Relaxed structures: In2Ge2O7

In In2Ge2O7, one In atom in 8 was replaced by Sr or Rh. All runs used one cell of 44 atoms, in which the atoms and the lattice relaxed.

Sr substituting for In in In2Ge2O7 (Fd-3m), 1 in 8, spin-polarized, relaxed in r2SCAN:
{"group": "P2/m", "cell": {"a": 6.912, "b": 6.947, "c": 9.797, "beta": 90.27}, "sites": [["Ge", "1b", 0, 0.5, 0], ["Ge", "1c", 0, 0, 0.5], ["Ge", "1e", 0.5, 0.5, 0], ["Ge", "1g", 0.5, 0, 0.5], ["Ge", "4o", 0.2495, 0.2516, 0.252], ["In", "1a", 0, 0, 0], ["In", "1f", 0, 0.5, 0.5], ["In", "1h", 0.5, 0.5, 0.5], ["In", "4o", 0.248, 0.2506, 0.748], ["O", "2m", 0.2211, 0, 0.8598], ["O", "2m", 0.2401, 0, 0.1804], ["O", "2m", 0.2503, 0, 0.573], ["O", "2n", 0.248, 0.5, 0.3342], ["O", "2n", 0.2489, 0.5, 0.9206], ["O", "2n", 0.251, 0.5, 0.6253], ["O", "4o", 0.0438, 0.2057, 0.3757], ["O", "4o", 0.0512, 0.3006, 0.1245], ["O", "4o", 0.4529, 0.3066, 0.1306], ["O", "4o", 0.4549, 0.2033, 0.3753], ["Sr", "1d", 0.5, 0, 0]]}

Sr substituting for In in In2Ge2O7 (Fd-3m), 1 in 8, spin-polarized, relaxed in PBEsol:
{"group": "P2/m", "cell": {"a": 6.928, "b": 6.958, "c": 9.815, "beta": 90.21}, "sites": [["Ge", "1b", 0, 0.5, 0], ["Ge", "1c", 0, 0, 0.5], ["Ge", "1e", 0.5, 0.5, 0], ["Ge", "1g", 0.5, 0, 0.5], ["Ge", "4o", 0.2497, 0.2514, 0.2517], ["In", "1a", 0, 0, 0], ["In", "1f", 0, 0.5, 0.5], ["In", "1h", 0.5, 0.5, 0.5], ["In", "4o", 0.2476, 0.2511, 0.7488], ["O", "2m", 0.2222, 0, 0.8604], ["O", "2m", 0.2408, 0, 0.1793], ["O", "2m", 0.2502, 0, 0.5743], ["O", "2n", 0.2481, 0.5, 0.335], ["O", "2n", 0.2489, 0.5, 0.9197], ["O", "2n", 0.2508, 0.5, 0.6254], ["O", "4o", 0.0432, 0.2066, 0.3758], ["O", "4o", 0.0501, 0.2993, 0.1245], ["O", "4o", 0.4538, 0.3053, 0.1304], ["O", "4o", 0.456, 0.2044, 0.3753], ["Sr", "1d", 0.5, 0, 0]]}

Sr substituting for In in In2Ge2O7 (Fd-3m), 1 in 8, spin-polarized, relaxed in r2SCAN+rVV10:
{"group": "P2/m", "cell": {"a": 6.896, "b": 6.933, "c": 9.777, "beta": 90.29}, "sites": [["Ge", "1b", 0, 0.5, 0], ["Ge", "1c", 0, 0, 0.5], ["Ge", "1e", 0.5, 0.5, 0], ["Ge", "1g", 0.5, 0, 0.5], ["Ge", "4o", 0.2494, 0.2517, 0.2521], ["In", "1a", 0, 0, 0], ["In", "1f", 0, 0.5, 0.5], ["In", "1h", 0.5, 0.5, 0.5], ["In", "4o", 0.2486, 0.2504, 0.7477], ["O", "2m", 0.2212, 0, 0.8598], ["O", "2m", 0.24, 0, 0.1802], ["O", "2m", 0.2503, 0, 0.5732], ["O", "2n", 0.248, 0.5, 0.3344], ["O", "2n", 0.2488, 0.5, 0.9203], ["O", "2n", 0.2511, 0.5, 0.6253], ["O", "4o", 0.0435, 0.2059, 0.3756], ["O", "4o", 0.0511, 0.3003, 0.1244], ["O", "4o", 0.453, 0.3064, 0.1306], ["O", "4o", 0.4552, 0.2035, 0.3753], ["Sr", "1d", 0.5, 0, 0]]}

Sr substituting for In in In2Ge2O7 (Fd-3m), 1 in 8, spin-polarized, relaxed in HISS:
{"group": "P2/m", "cell": {"a": 6.839, "b": 6.892, "c": 9.742, "beta": 90.37}, "sites": [["Ge", "1b", 0, 0.5, 0], ["Ge", "1c", 0, 0, 0.5], ["Ge", "1e", 0.5, 0.5, 0], ["Ge", "1g", 0.5, 0, 0.5], ["Ge", "4o", 0.2495, 0.2511, 0.2519], ["In", "1a", 0, 0, 0], ["In", "1f", 0, 0.5, 0.5], ["In", "1h", 0.5, 0.5, 0.5], ["In", "4o", 0.2509, 0.2456, 0.7424], ["O", "2m", 0.2197, 0, 0.8582], ["O", "2m", 0.2382, 0, 0.1791], ["O", "2m", 0.2504, 0, 0.572], ["O", "2n", 0.2479, 0.5, 0.921], ["O", "2n", 0.2491, 0.5, 0.334], ["O", "2n", 0.2515, 0.5, 0.6255], ["O", "4o", 0.0434, 0.2053, 0.3754], ["O", "4o", 0.0521, 0.3026, 0.1235], ["O", "4o", 0.455, 0.2019, 0.375], ["O", "4o", 0.4551, 0.308, 0.1308], ["Sr", "1d", 0.5, 0, 0]]}

Rh substituting for In in In2Ge2O7 (Fd-3m), 1 in 8, spin-polarized, relaxed in r2SCAN:
{"group": "P2/m", "cell": {"a": 6.867, "b": 6.88, "c": 9.719, "beta": 90.13}, "sites": [["Ge", "1b", 0, 0.5, 0], ["Ge", "1c", 0, 0, 0.5], ["Ge", "1e", 0.5, 0.5, 0], ["Ge", "1g", 0.5, 0, 0.5], ["Ge", "4o", 0.2495, 0.2494, 0.2497], ["In", "1a", 0, 0, 0], ["In", "1f", 0, 0.5, 0.5], ["In", "1h", 0.5, 0.5, 0.5], ["In", "4o", 0.2535, 0.2491, 0.7517], ["O", "2m", 0.2496, 0, 0.1695], ["O", "2m", 0.2503, 0, 0.5808], ["O", "2m", 0.2585, 0, 0.88], ["O", "2n", 0.2502, 0.5, 0.9232], ["O", "2n", 0.2504, 0.5, 0.626], ["O", "2n", 0.2506, 0.5, 0.3275], ["O", "4o", 0.0444, 0.2959, 0.1255], ["O", "4o", 0.0471, 0.2032, 0.3751], ["O", "4o", 0.4521, 0.2034, 0.3755], ["O", "4o", 0.4552, 0.296, 0.1256], ["Rh", "1d", 0.5, 0, 0]]}

Rh substituting for In in In2Ge2O7 (Fd-3m), 1 in 8, spin-polarized, relaxed in PBEsol:
{"group": "P2/m", "cell": {"a": 6.884, "b": 6.891, "c": 9.738, "beta": 90.05}, "sites": [["Ge", "1b", 0, 0.5, 0], ["Ge", "1c", 0, 0, 0.5], ["Ge", "1e", 0.5, 0.5, 0], ["Ge", "1g", 0.5, 0, 0.5], ["Ge", "4o", 0.2497, 0.2493, 0.2495], ["In", "1a", 0, 0, 0], ["In", "1f", 0, 0.5, 0.5], ["In", "1h", 0.5, 0.5, 0.5], ["In", "4o", 0.2534, 0.2488, 0.7519], ["O", "2m", 0.2502, 0, 0.582], ["O", "2m", 0.2511, 0, 0.1678], ["O", "2m", 0.2602, 0, 0.881], ["O", "2n", 0.2502, 0.5, 0.6261], ["O", "2n", 0.2503, 0.5, 0.9223], ["O", "2n", 0.2509, 0.5, 0.3279], ["O", "4o", 0.0433, 0.2947, 0.1256], ["O", "4o", 0.0466, 0.2041, 0.3752], ["O", "4o", 0.453, 0.2045, 0.3755], ["O", "4o", 0.4562, 0.2941, 0.1251], ["Rh", "1d", 0.5, 0, 0]]}

Rh substituting for In in In2Ge2O7 (Fd-3m), 1 in 8, spin-polarized, relaxed in r2SCAN+rVV10:
{"group": "P2/m", "cell": {"a": 6.853, "b": 6.865, "c": 9.698, "beta": 90.11}, "sites": [["Ge", "1b", 0, 0.5, 0], ["Ge", "1c", 0, 0, 0.5], ["Ge", "1e", 0.5, 0.5, 0], ["Ge", "1g", 0.5, 0, 0.5], ["Ge", "4o", 0.2496, 0.2494, 0.2497], ["In", "1a", 0, 0, 0], ["In", "1f", 0, 0.5, 0.5], ["In", "1h", 0.5, 0.5, 0.5], ["In", "4o", 0.2533, 0.2491, 0.7517], ["O", "2m", 0.2498, 0, 0.1692], ["O", "2m", 0.2502, 0, 0.5811], ["O", "2m", 0.2585, 0, 0.8801], ["O", "2n", 0.2502, 0.5, 0.923], ["O", "2n", 0.2504, 0.5, 0.626], ["O", "2n", 0.2506, 0.5, 0.3276], ["O", "4o", 0.0442, 0.2956, 0.1255], ["O", "4o", 0.0469, 0.2034, 0.3751], ["O", "4o", 0.4523, 0.2036, 0.3755], ["O", "4o", 0.4554, 0.2957, 0.1256], ["Rh", "1d", 0.5, 0, 0]]}

Rh substituting for In in In2Ge2O7 (Fd-3m), 1 in 8, spin-polarized, relaxed in HSE06:
{"group": "P2/m", "cell": {"a": 6.853, "b": 6.863, "c": 9.696, "beta": 90.1}, "sites": [["Ge", "1b", 0, 0.5, 0], ["Ge", "1c", 0, 0, 0.5], ["Ge", "1e", 0.5, 0.5, 0], ["Ge", "1g", 0.5, 0, 0.5], ["Ge", "4o", 0.2495, 0.2493, 0.2496], ["In", "1a", 0, 0, 0], ["In", "1f", 0, 0.5, 0.5], ["In", "1h", 0.5, 0.5, 0.5], ["In", "4o", 0.2538, 0.2491, 0.7518], ["O", "2m", 0.2503, 0, 0.5812], ["O", "2m", 0.2506, 0, 0.169], ["O", "2m", 0.2594, 0, 0.8805], ["O", "2n", 0.2502, 0.5, 0.9231], ["O", "2n", 0.2504, 0.5, 0.6261], ["O", "2n", 0.2505, 0.5, 0.3274], ["O", "4o", 0.0441, 0.2955, 0.1255], ["O", "4o", 0.0472, 0.2032, 0.3752], ["O", "4o", 0.4522, 0.2035, 0.3755], ["O", "4o", 0.4551, 0.2953, 0.1252], ["Rh", "1d", 0.5, 0, 0]]}

Rh substituting for In in In2Ge2O7 (Fd-3m), 1 in 8, spin-polarized, relaxed in HISS:
{"group": "P2/m", "cell": {"a": 6.808, "b": 6.817, "c": 9.633, "beta": 90.09}, "sites": [["Ge", "1b", 0, 0.5, 0], ["Ge", "1c", 0, 0, 0.5], ["Ge", "1e", 0.5, 0.5, 0], ["Ge", "1g", 0.5, 0, 0.5], ["Ge", "4o", 0.2496, 0.2494, 0.2496], ["In", "1a", 0, 0, 0], ["In", "1f", 0, 0.5, 0.5], ["In", "1h", 0.5, 0.5, 0.5], ["In", "4o", 0.2537, 0.2492, 0.7517], ["O", "2m", 0.2503, 0, 0.5809], ["O", "2m", 0.2508, 0, 0.1693], ["O", "2m", 0.2591, 0, 0.8803], ["O", "2n", 0.2502, 0.5, 0.9233], ["O", "2n", 0.2504, 0.5, 0.626], ["O", "2n", 0.2504, 0.5, 0.3272], ["O", "4o", 0.0444, 0.2957, 0.1255], ["O", "4o", 0.0475, 0.2029, 0.3752], ["O", "4o", 0.4521, 0.2033, 0.3755], ["O", "4o", 0.4548, 0.2956, 0.1252], ["Rh", "1d", 0.5, 0, 0]]}
